Relaxed structures: Ga2PAs

Biaxial strain was applied to Ga2PAs in the (100) plane. Positive strain is tensile. Indices refer to the conventional cell of the ordered crystal (P-4m2). On the cubic axes of the simpler crystal in which P and As aren't told apart, (100) is of the type {110}. The atoms and the rest of the lattice relaxed, so that the only stress is the imposed one.

Ga2PAs (P-4m2), relaxed in PW91 (SIESTA):
{"group": "P-4m2", "cell": {"a": 4.005, "c": 11.304}, "sites": [["As", "2g", 0, 0.5, 0.1296], ["Ga", "1b", 0.5, 0.5, 0], ["Ga", "1c", 0.5, 0.5, 0.5], ["Ga", "2e", 0, 0, 0.2593], ["P", "2g", 0, 0.5, 0.6204]]}

Ga2PAs (P-4m2), -0.5% biaxial strain in the (100) plane, relaxed in PBEsol (our DFT code):
{"group": "Pmm2", "cell": {"a": 3.906, "b": 3.937, "c": 11.021}, "sites": [["As", "1b", 0, 0.5, 0.1298], ["As", "1c", 0.5, 0, 0.8708], ["Ga", "1a", 0, 0, 0.2589], ["Ga", "1a", 0, 0, 0.7405], ["Ga", "1d", 0.5, 0.5, 0.4997], ["Ga", "1d", 0.5, 0.5, 0.9997], ["P", "1b", 0, 0.5, 0.6208], ["P", "1c", 0.5, 0, 0.3798]]}

Ga2PAs (P-4m2), -0.5% biaxial strain in the (100) plane, relaxed in PBE (GPAW):
{"group": "Pmm2", "cell": {"a": 3.981, "b": 4.012, "c": 11.234}, "sites": [["As", "1b", 0, 0.5, 0.1297], ["As", "1c", 0.5, 0, 0.8709], ["Ga", "1a", 0, 0, 0.2586], ["Ga", "1a", 0, 0, 0.7409], ["Ga", "1d", 0.5, 0.5, 0.4997], ["Ga", "1d", 0.5, 0.5, 0.9997], ["P", "1b", 0, 0.5, 0.6208], ["P", "1c", 0.5, 0, 0.3797]]}

Ga2PAs (P-4m2), -0.5% biaxial strain in the (100) plane, relaxed in r2SCAN (our DFT code):
{"group": "Pmm2", "cell": {"a": 3.912, "b": 3.942, "c": 11.048}, "sites": [["As", "1b", 0, 0.5, 0.1296], ["As", "1c", 0.5, 0, 0.871], ["Ga", "1a", 0, 0, 0.2585], ["Ga", "1a", 0, 0, 0.741], ["Ga", "1d", 0.5, 0.5, 0.4998], ["Ga", "1d", 0.5, 0.5, 0.9997], ["P", "1b", 0, 0.5, 0.6209], ["P", "1c", 0.5, 0, 0.3796]]}

Ga2PAs (P-4m2), -0.5% biaxial strain in the (100) plane, relaxed in PW91 (SIESTA):
{"group": "Pmm2", "cell": {"a": 3.984, "b": 4.014, "c": 11.249}, "sites": [["As", "1b", 0, 0.5, 0.13], ["As", "1c", 0.5, 0, 0.8706], ["Ga", "1a", 0, 0, 0.2592], ["Ga", "1a", 0, 0, 0.7403], ["Ga", "1d", 0.5, 0.5, 0.4998], ["Ga", "1d", 0.5, 0.5, 0.9997], ["P", "1b", 0, 0.5, 0.6206], ["P", "1c", 0.5, 0, 0.3799]]}

Ga2PAs (P-4m2), +0.5% biaxial strain in the (100) plane, relaxed in PBEsol (our DFT code):
{"group": "Pmm2", "cell": {"a": 3.915, "b": 3.945, "c": 11.132}, "sites": [["As", "1b", 0, 0.5, 0.1297], ["As", "1c", 0.5, 0, 0.8708], ["Ga", "1a", 0, 0, 0.2588], ["Ga", "1a", 0, 0, 0.7406], ["Ga", "1d", 0.5, 0.5, 0.4998], ["Ga", "1d", 0.5, 0.5, 0.9997], ["P", "1b", 0, 0.5, 0.6208], ["P", "1c", 0.5, 0, 0.3797]]}

Ga2PAs (P-4m2), +0.5% biaxial strain in the (100) plane, relaxed in PBE (GPAW):
{"group": "Pmm2", "cell": {"a": 3.99, "b": 4.021, "c": 11.347}, "sites": [["As", "1b", 0, 0.5, 0.1296], ["As", "1c", 0.5, 0, 0.8709], ["Ga", "1a", 0, 0, 0.2585], ["Ga", "1a", 0, 0, 0.741], ["Ga", "1d", 0.5, 0.5, 0.4998], ["Ga", "1d", 0.5, 0.5, 0.9997], ["P", "1b", 0, 0.5, 0.6208], ["P", "1c", 0.5, 0, 0.3797]]}

Ga2PAs (P-4m2), +0.5% biaxial strain in the (100) plane, relaxed in r2SCAN (our DFT code):
{"group": "Pmm2", "cell": {"a": 3.922, "b": 3.952, "c": 11.159}, "sites": [["As", "1b", 0, 0.5, 0.1295], ["As", "1c", 0.5, 0, 0.871], ["Ga", "1a", 0, 0, 0.2585], ["Ga", "1a", 0, 0, 0.7411], ["Ga", "1d", 0.5, 0.5, 0.4998], ["Ga", "1d", 0.5, 0.5, 0.9997], ["P", "1b", 0, 0.5, 0.6209], ["P", "1c", 0.5, 0, 0.3795]]}

Ga2PAs (P-4m2), +0.5% biaxial strain in the (100) plane, relaxed in PW91 (SIESTA):
{"group": "Pmm2", "cell": {"a": 3.995, "b": 4.024, "c": 11.362}, "sites": [["As", "1b", 0, 0.5, 0.1298], ["As", "1c", 0.5, 0, 0.8707], ["Ga", "1a", 0, 0, 0.259], ["Ga", "1a", 0, 0, 0.7405], ["Ga", "1d", 0.5, 0.5, 0.4998], ["Ga", "1d", 0.5, 0.5, 0.9998], ["P", "1b", 0, 0.5, 0.6206], ["P", "1c", 0.5, 0, 0.3798]]}

Ga2PAs (P-4m2), +1% biaxial strain in the (100) plane, relaxed in PBEsol (our DFT code):
{"group": "Pmm2", "cell": {"a": 3.905, "b": 3.965, "c": 11.187}, "sites": [["As", "1b", 0, 0.5, 0.13], ["As", "1c", 0.5, 0, 0.8711], ["Ga", "1a", 0, 0, 0.2586], ["Ga", "1a", 0, 0, 0.7404], ["Ga", "1d", 0.5, 0.5, 0.4995], ["Ga", "1d", 0.5, 0.5, 0.9995], ["P", "1b", 0, 0.5, 0.621], ["P", "1c", 0.5, 0, 0.3799]]}

Ga2PAs (P-4m2), +1% biaxial strain in the (100) plane, relaxed in PBE (GPAW):
{"group": "Pmm2", "cell": {"a": 3.98, "b": 4.041, "c": 11.403}, "sites": [["As", "1b", 0, 0.5, 0.1299], ["As", "1c", 0.5, 0, 0.8711], ["Ga", "1a", 0, 0, 0.2583], ["Ga", "1a", 0, 0, 0.7408], ["Ga", "1d", 0.5, 0.5, 0.4996], ["Ga", "1d", 0.5, 0.5, 0.9995], ["P", "1b", 0, 0.5, 0.621], ["P", "1c", 0.5, 0, 0.3799]]}

Ga2PAs (P-4m2), +1% biaxial strain in the (100) plane, relaxed in r2SCAN (our DFT code):
{"group": "Pmm2", "cell": {"a": 3.913, "b": 3.971, "c": 11.215}, "sites": [["As", "1b", 0, 0.5, 0.1297], ["As", "1c", 0.5, 0, 0.8712], ["Ga", "1a", 0, 0, 0.2582], ["Ga", "1a", 0, 0, 0.7409], ["Ga", "1d", 0.5, 0.5, 0.4996], ["Ga", "1d", 0.5, 0.5, 0.9995], ["P", "1b", 0, 0.5, 0.6212], ["P", "1c", 0.5, 0, 0.3797]]}

Ga2PAs (P-4m2), +1% biaxial strain in the (100) plane, relaxed in PW91 (SIESTA):
{"group": "Pmm2", "cell": {"a": 3.985, "b": 4.044, "c": 11.419}, "sites": [["As", "1b", 0, 0.5, 0.1301], ["As", "1c", 0.5, 0, 0.8709], ["Ga", "1a", 0, 0, 0.2589], ["Ga", "1a", 0, 0, 0.7403], ["Ga", "1d", 0.5, 0.5, 0.4996], ["Ga", "1d", 0.5, 0.5, 0.9995], ["P", "1b", 0, 0.5, 0.6208], ["P", "1c", 0.5, 0, 0.38]]}

Ga2PAs (P-4m2), +1% biaxial strain in the (100) plane, other dimensions held, relaxed in PBEsol (our DFT code):
{"group": "Pmm2", "cell": {"a": 3.926, "b": 3.965, "c": 11.187}, "sites": [["As", "1b", 0, 0.5, 0.1298], ["As", "1c", 0.5, 0, 0.8709], ["Ga", "1a", 0, 0, 0.2587], ["Ga", "1a", 0, 0, 0.7406], ["Ga", "1d", 0.5, 0.5, 0.4997], ["Ga", "1d", 0.5, 0.5, 0.9997], ["P", "1b", 0, 0.5, 0.6208], ["P", "1c", 0.5, 0, 0.3798]]}

Ga2PAs (P-4m2), +1% biaxial strain in the (100) plane, other dimensions held, relaxed in PBE (GPAW):
{"group": "Pmm2", "cell": {"a": 4.001, "b": 4.041, "c": 11.403}, "sites": [["As", "1b", 0, 0.5, 0.1297], ["As", "1c", 0.5, 0, 0.8709], ["Ga", "1a", 0, 0, 0.2585], ["Ga", "1a", 0, 0, 0.7409], ["Ga", "1d", 0.5, 0.5, 0.4997], ["Ga", "1d", 0.5, 0.5, 0.9997], ["P", "1b", 0, 0.5, 0.6209], ["P", "1c", 0.5, 0, 0.3797]]}

Ga2PAs (P-4m2), +1% biaxial strain in the (100) plane, other dimensions held, relaxed in r2SCAN (our DFT code):
{"group": "Pmm2", "cell": {"a": 3.932, "b": 3.971, "c": 11.215}, "sites": [["As", "1b", 0, 0.5, 0.1296], ["As", "1c", 0.5, 0, 0.8711], ["Ga", "1a", 0, 0, 0.2584], ["Ga", "1a", 0, 0, 0.741], ["Ga", "1d", 0.5, 0.5, 0.4997], ["Ga", "1d", 0.5, 0.5, 0.9997], ["P", "1b", 0, 0.5, 0.621], ["P", "1c", 0.5, 0, 0.3796]]}

Ga2PAs (P-4m2), +1% biaxial strain in the (100) plane, other dimensions held, relaxed in PW91 (SIESTA):
{"group": "Pmm2", "cell": {"a": 4.004, "b": 4.044, "c": 11.419}, "sites": [["As", "1b", 0, 0.5, 0.13], ["As", "1c", 0.5, 0, 0.8707], ["Ga", "1a", 0, 0, 0.259], ["Ga", "1a", 0, 0, 0.7404], ["Ga", "1d", 0.5, 0.5, 0.4997], ["Ga", "1d", 0.5, 0.5, 0.9997], ["P", "1b", 0, 0.5, 0.6206], ["P", "1c", 0.5, 0, 0.3799]]}
